Relaxed structures: GeSi5N8

In GeSi5N8, every Ge atom was replaced by Zr, Hf or Pb. Each began in the structure of GeSi5N8, and the atoms and the lattice relaxed within its symmetry.

ZrSi5N8 (Pm), unstable to distortion according to a learned potential, relaxed in LDA (VASP):
{"group": "Pm", "cell": {"a": 7.732, "b": 2.972, "c": 7.777, "beta": 117.71}, "sites": [["N", "1a", 0.0271, 0, 0.6899], ["N", "1a", 0.296, 0, 0.3553], ["N", "1a", 0.6592, 0, 0.9751], ["N", "1a", 0.7018, 0, 0.3553], ["N", "1b", 0.3006, 0.5, 0.9921], ["N", "1b", 0.3353, 0.5, 0.6699], ["N", "1b", 0.7054, 0.5, 0.6783], ["N", "1b", 0.9726, 0.5, 0.2881], ["Si", "1a", 0.7756, 0, 0.6008], ["Si", "1a", 0.8357, 0, 0.2309], ["Si", "1b", 0.1614, 0.5, 0.7498], ["Si", "1b", 0.2291, 0.5, 0.4173], ["Si", "1b", 0.5876, 0.5, 0.8271], ["Zr", "1a", 0.4125, 0, 0.1702]]}

HfSi5N8 (Pm), unstable to distortion according to a learned potential, relaxed in LDA (VASP):
{"group": "Pm", "cell": {"a": 7.73, "b": 2.971, "c": 7.761, "beta": 117.93}, "sites": [["Hf", "1a", 0.4116, 0, 0.1713], ["N", "1a", 0.0279, 0, 0.691], ["N", "1a", 0.2949, 0, 0.3527], ["N", "1a", 0.66, 0, 0.9742], ["N", "1a", 0.6993, 0, 0.3538], ["N", "1b", 0.304, 0.5, 0.995], ["N", "1b", 0.3351, 0.5, 0.6695], ["N", "1b", 0.7055, 0.5, 0.6777], ["N", "1b", 0.9718, 0.5, 0.2888], ["Si", "1a", 0.7758, 0, 0.6007], ["Si", "1a", 0.8346, 0, 0.2307], ["Si", "1b", 0.1628, 0.5, 0.7515], ["Si", "1b", 0.2283, 0.5, 0.4162], ["Si", "1b", 0.5883, 0.5, 0.8268]]}

PbSi5N8 (Pm), relaxed in LDA (VASP):
{"group": "Pm", "cell": {"a": 7.62, "b": 2.984, "c": 7.837, "beta": 118.14}, "sites": [["N", "1a", 0.0201, 0, 0.6626], ["N", "1a", 0.3278, 0, 0.3872], ["N", "1a", 0.6776, 0, 0.9775], ["N", "1a", 0.6983, 0, 0.345], ["N", "1b", 0.2182, 0.5, 0.9815], ["N", "1b", 0.3451, 0.5, 0.6875], ["N", "1b", 0.7083, 0.5, 0.6748], ["N", "1b", 0.9875, 0.5, 0.295], ["Pb", "1a", 0.3968, 0, 0.1545], ["Si", "1a", 0.7667, 0, 0.5899], ["Si", "1a", 0.849, 0, 0.2337], ["Si", "1b", 0.1525, 0.5, 0.743], ["Si", "1b", 0.2494, 0.5, 0.4353], ["Si", "1b", 0.6029, 0.5, 0.8327]]}

PbSi5N8 (Pm), held on the lattice of GeSi5N8, relaxed in LDA (VASP):
{"group": "Pm", "cell": {"a": 7.64, "b": 2.925, "c": 7.663, "beta": 119.79}, "sites": [["N", "1a", 0.3518, 0, 0.6572], ["N", "1a", 0.3671, 0, 0.3521], ["N", "1a", 0.6982, 0, 0.017], ["N", "1a", 0.9486, 0, 0.612], ["N", "1b", 0.0307, 0.5, 0.3175], ["N", "1b", 0.2223, 0.5, 0.0263], ["N", "1b", 0.6555, 0.5, 0.308], ["N", "1b", 0.6915, 0.5, 0.6988], ["Pb", "1a", 0.2478, 0, 0.8552], ["Si", "1a", 0.1726, 0, 0.407], ["Si", "1a", 0.6097, 0, 0.756], ["Si", "1b", 0.415, 0.5, 0.2662], ["Si", "1b", 0.7688, 0.5, 0.1615], ["Si", "1b", 0.8205, 0.5, 0.5652]]}
